Crystal record: MnCoBi2Sb2 (Pm)

MnCoBi2Sb2 was derived from MnCoSb4 (P2/m; itself made from FeSb2 by substitution) by replacing 50% of the Sb by Bi in an ordered pattern.

Method
VASP relaxed the cell in PBE, with PBE PAW potentials (Mn_pv, Co, Sb, Bi_d), a 500 eV cutoff, Gaussian smearing of 0.1 eV. A copy was also relaxed with the machine-learned potential SevenNet-l3i5.

Computing times, on virtual CPUs of a shared server
Method | k-points | One run
PBE (VASP) | 6×11×6 | 4 min on 6 CPUs
SevenNet-l3i5 | n/a | under 1 s on 1 CPU
One run is the wall time to compute the 6-atom cell from scratch, at fixed geometry with those k-points, plus any analysis of its bands, orbitals and charges, which differs between methods.

A machine-learned potential finds that this structure, once disturbed, distorts and gains at least 7 meV per atom. The formation energy's elemental references include antiferromagnetic fcc Mn. Bulk MnCoBi2Sb2 was computed with parallel spins. At its relaxed geometry under PBE, one antiparallel start ends within 15 meV per magnetic atom, so the true order is left open.

Structure
The crystal is monoclinic (Pm). Its primitive cell in JSON:
{"lattice_angstrom": [[5.8123, 0.0, -0.001], [0.0, -3.5482, 0.0], [0.001, 0.0, -6.7192]], "species": ["Mn", "Co", "Sb", "Sb", "Bi", "Bi"], "fractional": [[0.0182, 0.0, 0.9973], [0.4831, 0.5, 0.4987], [0.2117, 0.0, 0.6348], [0.302, 0.5, 0.1552], [0.7914, 0.0, 0.3633], [0.6936, 0.5, 0.8507]]}

Stability
At 0 K, SevenNet-l3i5 finds it unstable, with imaginary vibration in a supercell of 12 atoms (down to 53i cm⁻¹). In PBE it is unstable against its elements.

Properties
Property | Method and value
Formation energy (eV/atom) | PBE gives 0.050, SevenNet-l3i5 gives 0.013
Spin moment per atom (μB) | PBE gives 0.40
Volume per atom (Å³) | PBE gives 23.10, SevenNet-l3i5 gives 23.25
Bulk modulus (GPa) | SevenNet-l3i5 gives 62

It has no band gap in PBE, and the states at the Fermi level are mainly Mn d and Co d.